Sr2F3Cl (R3m)

The starting structure is that of SrF2 (Fm-3m), with 1/4 of the F replaced by Cl in one ordered arrangement.

Our DFT code relaxed the cell in PBEsol, with our DFT code's soft PAW datasets, plane waves to 420 eV, Gaussian smearing of 0.02 eV. That geometry also served for G0W0@PBEsol (VASP) and r2SCAN (our DFT code). A copy was also relaxed with the machine-learned potential SevenNet-0.

Computing times, on virtual CPUs of a shared Intel Xeon (Granite Rapids) server
Method | k-points | One run
PBEsol (our DFT code) | 7×7×7 | 13 s on 1 CPU
r2SCAN (our DFT code) | 7×7×7 | 24 s on 1 CPU
HSE06@PBE (GPAW) | 4×4×4 | not given
G0W0@PBEsol (VASP) | 3×3×3 | not given
SevenNet-0 | n/a | under 1 s on 1 CPU
One run is the wall time to compute the 6-atom cell from scratch, at fixed geometry with those k-points, plus any analysis of its bands, orbitals and charges, which differs between methods.

The G0W0@PBEsol gap is rough, as its k-mesh is coarse.

Property | Method and value
Band gap (eV) | PBEsol gives 5.90, G0W0@PBEsol gives 8.99, r2SCAN gives 6.64
Formation energy (eV/atom) | PBEsol gives −3.565, SevenNet-0 gives −3.548
Volume per atom (Å³) | PBEsol gives 19.58, SevenNet-0 gives 20.62
Mean static permittivity | PBEsol gives 6.7
Bulk modulus (GPa) | PBEsol gives 44, SevenNet-0 gives 42
Harmonic-mean electron mass (m_e) | PBEsol gives 0.494, r2SCAN gives 0.525
Mean electronic permittivity | PBEsol gives 2.45, r2SCAN gives 2.32
Shear modulus (GPa) | PBEsol gives 19, SevenNet-0 gives 20
Debye temperature from elasticity (K) | PBEsol gives 276, SevenNet-0 gives 285
Highest TO phonon at Γ (cm⁻¹) | PBEsol gives 331, SevenNet-0 gives 315

In PBEsol the gap is direct; the valence edge is mainly Cl p; the conduction edge is mainly Sr s.

At 0 K, PBEsol finds no imaginary vibration at the zone centre.

Trigonal, R3m (No. 160, hexagonal axes), with a = 4.101 Å, c = 24.197 Å
F 3a (0, 0, 0.8787), 3a (0, 0, 0.6136), 3a (0, 0, 0.1491)
Cl 3a (0, 0, 0.3779)
Sr 3a (0, 0, 0.9758), 3a (0, 0, 0.5049)